Relaxed structures: MgBi2O4

In MgBi2O4, one O atom in 16 (next to 1 Bi and 2 Mg) was replaced by S, As or Se. All runs used one cell of 28 atoms, in which the atoms and the lattice relaxed.

MgBi2O4 (C2/m), relaxed in HSE06:
{"group": "C2/m", "cell": {"a": 10.34, "b": 3.366, "c": 6.722, "beta": 115.11}, "sites": [["Bi", "4i", 0.2079, 0.5, 0.2295], ["Mg", "2d", 0, 0.5, 0.5], ["O", "4i", 0.1227, 0, 0.4509], ["O", "4i", 0.1684, 0.5, 0.8041]]}

MgBi2O4 (C2/m), relaxed in PBEsol:
{"group": "C2/m", "cell": {"a": 10.288, "b": 3.363, "c": 6.615, "beta": 114.8}, "sites": [["Bi", "4i", 0.2037, 0.5, 0.2247], ["Mg", "2d", 0, 0.5, 0.5], ["O", "4i", 0.1217, 0, 0.4465], ["O", "4i", 0.167, 0.5, 0.8081]]}

MgBi2O4 (C2/m), relaxed in r2SCAN+rVV10:
{"group": "C2/m", "cell": {"a": 10.218, "b": 3.351, "c": 6.648, "beta": 115.37}, "sites": [["Bi", "4i", 0.202, 0.5, 0.2234], ["Mg", "2d", 0, 0.5, 0.5], ["O", "4i", 0.1221, 0, 0.4488], ["O", "4i", 0.1685, 0.5, 0.8074]]}

S substituting for O (next to 1 Bi and 2 Mg) in MgBi2O4 (C2/m), 1 in 16, relaxed in HSE06:
28
Lattice="0 -6.9258 0 -4.4297 -3.4629 -5.0601 8.187 3.4629 -5.0346" pbc="T T T"
Bi 2.103 -5.183 -9
Bi 2.103 -1.743 -9
O 1.71 -6.926 -7.779
O 1.75 -3.463 -7.655
Mg 5.988 -5.006 -7.448
Mg 5.988 -1.92 -7.448
O 3.969 -5.142 -7.164
O 3.969 -1.784 -7.164
O -0.624 -8.416 -6.149
O -0.624 -5.435 -6.149
O 5.821 -3.463 -5.988
O 5.866 0 -5.977
Bi 3.67 -3.463 -5.872
Bi 3.801 0 -5.848
Bi -0.086 -6.926 -4.404
S -2.538 -3.463 -4.119
Bi 0.182 -3.463 -4.075
O -2.081 -6.926 -3.884
O 4.414 -5.272 -3.924
O 4.414 -1.654 -3.924
O -0.216 -5.141 -2.845
O -0.216 -1.785 -2.845
O 2.07 -3.463 -2.735
Mg 4.102 -3.463 -2.596
Mg 4.159 0 -2.581
O 2.166 0 -2.325
Bi 1.679 -5.154 -1.201
Bi 1.679 -1.772 -1.201

S substituting for O (next to 1 Bi and 2 Mg) in MgBi2O4 (C2/m), 1 in 16, relaxed in PBEsol:
28
Lattice="0 -6.897 0 -4.3782 -3.4485 -4.9516 8.2061 3.4485 -5.0268" pbc="T T T"
Bi 2.192 -5.16 -8.918
Bi 2.192 -1.737 -8.918
O 1.8 -6.897 -7.638
Mg -0.218 -3.449 -7.494
O 1.802 -3.449 -7.532
Mg 6.019 -4.988 -7.369
Mg 6.019 -1.909 -7.369
O 4.006 -5.114 -7.125
O 4.006 -1.783 -7.125
O -0.515 -8.447 -6.055
O -0.515 -5.347 -6.055
O 5.869 -3.449 -5.913
O 5.905 0 -5.935
Bi 3.659 -3.449 -5.782
Bi 3.79 0 -5.788
Bi 0.008 -6.897 -4.279
Bi 0.177 -3.449 -4.078
S -2.555 -3.449 -4.029
O 4.413 -5.23 -3.927
O 4.413 -1.667 -3.927
O -2.049 -6.897 -3.846
O -0.204 -5.126 -2.768
O 2.12 -3.449 -2.761
O -0.204 -1.771 -2.768
Mg 4.147 -3.449 -2.59
O 2.14 0 -2.363
Bi 1.689 -5.111 -1.186
Bi 1.689 -1.787 -1.186

S substituting for O (next to 1 Bi and 2 Mg) in MgBi2O4 (C2/m), 1 in 16, relaxed in r2SCAN:
28
Lattice="0 -6.9154 0 -4.4199 -3.4577 -5.0416 8.1718 3.4577 -5.0187" pbc="T T T"
Bi 2.127 -5.174 -8.974
Bi 2.127 -1.741 -8.974
O 1.722 -6.915 -7.732
Mg -0.273 -3.458 -7.586
O 1.746 -3.458 -7.609
Mg 5.971 -5.006 -7.411
Mg 5.971 -1.91 -7.411
O 3.954 -5.13 -7.147
O 3.954 -1.785 -7.147
O -0.604 -8.43 -6.142
O -0.604 -5.401 -6.142
O 5.821 -3.458 -5.958
O 5.86 0 -5.977
Bi 3.64 -3.458 -5.828
Bi 3.773 0 -5.809
Bi -0.06 -6.915 -4.376
S -2.559 -3.458 -4.105
Bi 0.189 -3.458 -4.089
O -2.081 -6.915 -3.875
O 4.405 -5.26 -3.916
O 4.405 -1.656 -3.916
O -0.22 -5.135 -2.829
O 2.081 -3.458 -2.757
O -0.22 -1.781 -2.829
Mg 4.107 -3.458 -2.592
O 2.139 0 -2.344
Bi 1.664 -5.139 -1.194
Bi 1.664 -1.777 -1.194

S substituting for O (next to 1 Bi and 2 Mg) in MgBi2O4 (C2/m), 1 in 16, relaxed in r2SCAN+rVV10:
28
Lattice="0 -6.8818 0 -4.3755 -3.4409 -5.013 8.0727 3.4409 -4.9754" pbc="T T T"
Bi 2.125 -5.147 -8.918
Bi 2.125 -1.735 -8.918
O 1.716 -6.882 -7.673
O 1.722 -3.441 -7.551
Mg -0.286 -3.441 -7.52
Mg 5.893 -4.984 -7.345
Mg 5.893 -1.898 -7.345
O 3.891 -5.102 -7.086
O 3.891 -1.78 -7.086
O -0.599 -8.409 -6.106
O -0.599 -5.355 -6.106
O 5.762 -3.441 -5.897
O 5.795 0 -5.936
Bi 3.571 -3.441 -5.758
Bi 3.703 0 -5.745
Bi -0.039 -6.882 -4.346
S -2.568 -3.441 -4.079
Bi 0.191 -3.441 -4.097
O -2.068 -6.882 -3.862
O 4.353 -5.229 -3.894
O 4.353 -1.653 -3.894
O -0.218 -5.11 -2.823
O -0.218 -1.771 -2.823
O 2.059 -3.441 -2.749
Mg 4.068 -3.441 -2.573
O 2.082 0 -2.332
Bi 1.618 -5.105 -1.175
Bi 1.618 -1.777 -1.175

As substituting for O (next to 1 Bi and 2 Mg) in MgBi2O4 (C2/m), 1 in 16, spin-polarized, relaxed in HSE06:
28
Lattice="0 -6.9093 0 -4.4123 -3.4546 -5.1363 8.1855 3.4546 -5.1513" pbc="T T T"
Bi 2.215 -5.168 -9.05
Bi 2.215 -1.742 -9.05
O 1.784 -6.909 -7.857
O 1.794 -3.455 -7.724
Mg 6.027 -4.978 -7.451
Mg 6.027 -1.931 -7.451
O 4.004 -5.116 -7.212
O 4.004 -1.793 -7.212
O -0.626 -8.416 -6.284
O -0.626 -5.403 -6.284
O 5.932 0 -6.14
O 5.878 -3.455 -6.027
Bi 3.723 -3.455 -5.873
Bi 3.876 0 -5.903
Bi -0.177 -6.909 -4.498
As -2.875 -3.455 -4.291
Bi -0.073 -3.455 -4.328
O 4.494 -1.653 -3.981
O 4.494 1.653 -3.981
O -2.119 -6.909 -3.831
O -0.251 -5.101 -2.949
O 2.145 -3.455 -2.908
O -0.251 -1.809 -2.949
Mg 4.193 0 -2.676
Mg 4.154 -3.455 -2.636
O 2.174 0 -2.57
Bi 1.643 -5.129 -1.463
Bi 1.643 -1.78 -1.463

As substituting for O (next to 1 Bi and 2 Mg) in MgBi2O4 (C2/m), 1 in 16, spin-polarized, relaxed in PBEsol:
28
Lattice="0 -6.8435 0 -4.3896 -3.4217 -4.9324 8.3149 3.4217 -5.0942" pbc="T T T"
Bi 2.315 -5.124 -8.888
Bi 2.315 -1.719 -8.888
O 1.847 -6.843 -7.643
Mg -0.151 -3.422 -7.509
O 1.866 -3.422 -7.43
Mg 6.176 -4.947 -7.32
Mg 6.176 -1.897 -7.32
O 4.144 -5.061 -7.177
O 4.144 -1.782 -7.177
O -0.488 -8.339 -6.079
O -0.488 -5.348 -6.079
O 6.032 0 -6.102
O 6.008 -3.422 -5.884
Bi 3.755 -3.422 -5.803
Bi 3.932 0 -5.783
Bi 0.004 -6.843 -4.3
As -3.204 -3.422 -4.132
Bi 0.247 -3.422 -4.089
O 4.507 -5.233 -3.976
O 4.507 -1.61 -3.976
O -2.016 -6.843 -3.747
O 2.191 -3.422 -3.094
O -0.195 -5.039 -2.749
Mg 4.195 -3.422 -2.665
O -0.195 -1.805 -2.749
O 2.21 0 -2.429
Bi 1.719 -5.059 -1.239
Bi 1.719 -1.784 -1.239

As substituting for O (next to 1 Bi and 2 Mg) in MgBi2O4 (C2/m), 1 in 16, spin-polarized, relaxed in r2SCAN:
28
Lattice="0 -6.9028 0 -4.3932 -3.4514 -5.1042 8.1655 3.4514 -5.1327" pbc="T T T"
Bi 2.231 -5.162 -9.028
Bi 2.231 -1.741 -9.028
O 1.785 -6.903 -7.821
O 1.793 -3.451 -7.665
Mg 6.01 -4.976 -7.416
Mg 6.01 -1.927 -7.416
O 3.992 -5.108 -7.199
O 3.992 -1.795 -7.199
O -0.591 -8.421 -6.265
O -0.591 -5.385 -6.265
O 5.916 0 -6.13
O 5.872 -3.451 -5.994
Bi 3.675 -3.451 -5.85
Bi 3.84 0 -5.857
Bi -0.131 -6.903 -4.465
As -2.866 -3.451 -4.257
Bi -0.007 -3.451 -4.294
O 4.466 -1.643 -3.979
O 4.466 1.643 -3.979
O -2.103 -6.903 -3.823
O -0.243 -5.103 -2.91
O 2.132 -3.451 -2.93
O -0.243 -1.8 -2.91
Mg 4.142 -3.451 -2.646
O 2.151 0 -2.554
Mg 4.175 0 -2.637
Bi 1.633 -5.12 -1.413
Bi 1.633 -1.782 -1.413

As substituting for O (next to 1 Bi and 2 Mg) in MgBi2O4 (C2/m), 1 in 16, spin-polarized, relaxed in r2SCAN+rVV10:
28
Lattice="0 -6.8638 0 -4.3544 -3.4319 -5.0564 8.0915 3.4319 -5.0827" pbc="T T T"
Bi 2.225 -5.132 -8.972
Bi 2.225 -1.732 -8.972
O 1.777 -6.864 -7.756
Mg -0.224 -3.432 -7.65
O 1.775 -3.432 -7.585
Mg 5.954 -4.948 -7.34
Mg 5.954 -1.916 -7.34
O 3.948 -5.076 -7.143
O 3.948 -1.788 -7.143
O -0.57 -8.379 -6.21
O -0.57 -5.348 -6.21
O 5.856 0 -6.078
O 5.822 -3.432 -5.919
Bi 3.599 -3.432 -5.795
Bi 3.773 0 -5.793
Bi -0.088 -6.864 -4.419
As -2.872 -3.432 -4.202
Bi 0.039 -3.432 -4.247
O 4.414 -5.231 -3.957
O 4.414 -1.632 -3.957
O -2.074 -6.864 -3.805
O -0.233 -5.077 -2.871
O 2.105 -3.432 -2.93
O -0.233 -1.787 -2.871
Mg 4.108 -3.432 -2.638
O 2.112 0 -2.514
Bi 1.613 -5.083 -1.357
Bi 1.613 -1.781 -1.357

Se substituting for O (next to 1 Bi and 2 Mg) in MgBi2O4 (C2/m), 1 in 16, relaxed in HSE06:
28
Lattice="-0.09 -7.3198 -0.1135 -4.3994 -3.7955 -5.2413 8.1466 3.6824 -5.1604" pbc="T T T"
Bi 2.159 -2.299 -9.014
O 1.421 -7.77 -8.425
Mg -0.239 -4.153 -7.924
Mg 5.897 -1.973 -7.719
O 1.655 -3.709 -7.467
O 3.871 -2.234 -7.457
O 4.198 -5.461 -7.183
O -0.696 -5.715 -6.462
O -0.765 -8.556 -6.359
Bi 3.42 -3.774 -6.16
O 5.992 -3.502 -6.228
O 5.873 -0.622 -6.158
Bi 3.929 -0.006 -5.93
Bi -0.187 -7.259 -4.708
Bi 6.356 -2.257 -4.54
Se -2.916 -3.654 -4.262
Bi 0.145 -3.545 -4.225
O 4.424 1.046 -4.148
O -2.124 -7.139 -4.04
O 4.321 -1.88 -4.046
O -0.285 -5.267 -3.112
O 2.023 -3.808 -3.12
O -0.252 -1.823 -3.043
Mg 3.955 -3.439 -2.701
Mg -2.167 -8.559 -2.607
O 2.216 0.172 -2.262
Bi 1.562 -5.234 -1.543
Bi 1.602 -1.537 -1.113

Se substituting for O (next to 1 Bi and 2 Mg) in MgBi2O4 (C2/m), 1 in 16, relaxed in PBEsol:
28
Lattice="-0.0183 -7.0508 0.0496 -4.3114 -3.5014 -4.9841 8.1367 3.5835 -5.1694" pbc="T T T"
Bi 2.262 -1.858 -8.908
O 1.76 -7.107 -7.798
Mg -0.157 -3.655 -7.611
O 1.851 -3.556 -7.56
Mg 6.002 -4.748 -7.537
Mg 5.961 -1.803 -7.463
O 3.928 -1.849 -7.242
O 4.128 -5.203 -7.049
O -0.525 -8.403 -6.063
O -0.496 -5.403 -6.121
O 5.868 -3.344 -5.998
Bi 3.569 -3.475 -5.906
O 5.894 -0.303 -5.948
Bi 3.825 0.084 -5.822
Bi -0.01 -6.932 -4.369
Bi 6.464 -1.879 -4.199
Bi 0.161 -3.417 -4.11
Se -2.748 -3.411 -4.031
O 4.339 -1.753 -3.96
O 4.379 1.475 -4.011
O -2.044 -6.899 -3.833
O -0.21 -5.109 -2.843
O 2.063 -3.473 -2.841
O -0.197 -1.706 -2.839
Mg 4.078 -3.473 -2.633
O 2.156 0.053 -2.36
Bi 1.636 -5.145 -1.264
Bi 1.629 -1.741 -1.223

Se substituting for O (next to 1 Bi and 2 Mg) in MgBi2O4 (C2/m), 1 in 16, relaxed in r2SCAN+rVV10:
28
Lattice="-0.0292 -7.131 -0.0212 -4.3225 -3.5981 -5.1039 8.0173 3.5856 -5.1045" pbc="T T T"
Bi 2.167 -2.083 -8.892
O 1.59 -7.369 -8.058
Mg -0.252 -3.877 -7.704
Mg 5.896 -4.797 -7.583
Mg 5.858 -1.893 -7.54
O 1.672 -3.565 -7.379
O 3.857 -2.06 -7.274
O 4.075 -5.272 -7.018
O -0.617 -5.502 -6.264
O -0.655 -8.434 -6.212
Bi 3.352 -3.601 -5.96
O 5.955 -3.398 -6.044
O 5.816 -0.452 -6.019
Bi 3.796 0.018 -5.806
Bi -0.067 -7.003 -4.534
Bi 6.371 -2.084 -4.369
Bi 0.147 -3.42 -4.18
Se -2.753 -3.464 -4.111
O 4.292 -1.803 -3.97
O 4.311 1.218 -4.029
O -2.059 -6.97 -3.933
O -0.202 -5.17 -3.015
O 1.982 -3.477 -2.852
O -0.211 -1.726 -2.916
Mg 3.979 -3.416 -2.622
O 2.095 0.069 -2.311
Bi 1.56 -5.184 -1.349
Bi 1.522 -1.71 -1.21
